Sn3Ge3P8 (R3)

Sn3Ge3P8 was derived from Hf3Ge3N8 (R3; itself made from Ge3N4 by substitution) by replacing Hf by Sn, then replacing N by P.

Method
The geometry is from PBE (our DFT code, 420 eV cutoff) under symmetry constraints. Values from the machine-learned potential SevenNet-l3i5 and r2SCAN (our DFT code) follow a separate relaxation.

Computing times, on virtual CPUs of a shared Intel Xeon (Granite Rapids) server
Method | k-points | One run
PBE (our DFT code) | 4×4×4 | 77 s on 1 CPU
r2SCAN (our DFT code) | 4×4×4 | 65 s on 1 CPU
SevenNet-l3i5 | n/a | under 1 s on 1 CPU
One run is the wall time to compute the 14-atom cell from scratch, at fixed geometry with those k-points, plus any analysis of its bands, orbitals and charges, which differs between methods.

The formation energy's elemental references include orthorhombic P.

Properties
Property | Method and value
Band gap (eV) | PBE gives 0.16, r2SCAN gives 0.28
Formation energy (eV/atom) | PBE gives 0.195, SevenNet-l3i5 gives 0.188, r2SCAN gives 0.194
Volume per atom (Å³) | PBE gives 23.04, SevenNet-l3i5 gives 22.11, r2SCAN gives 22.64
Bulk modulus (GPa) | PBE gives 44

The PBE gap is so narrow that the bands may be crossed or inverted. RevPBE+D3(BJ) in the program VASP disagrees on the volume per atom, giving 20.10 Å³. Local-orbital PBE+D3 in the program SIESTA has no result, as its relaxation didn't settle in 14 steps.

Stability
At 0 K, PBE finds no imaginary vibration at the zone centre, though SevenNet-l3i5 finds it unstable against strain. In PBE it is unstable against its elements.

Structure
{"space_group": "R3 (No. 146, hexagonal axes)", "abc_angstrom": [12.174, 12.174, 7.54], "angles": [90, 90, 120], "sites": [["P", "9b", 0.3186, 0.1426, 0.1523], ["P", "9b", 0.5107, 0.0119, 0.0279], ["P", "3a", 0, 0, 0.4862], ["P", "3a", 0, 0, 0.9619], ["Ge", "9b", 0.0392, 0.2058, 0.589], ["Sn", "9b", 0.159, 0.2165, 0.0815]]}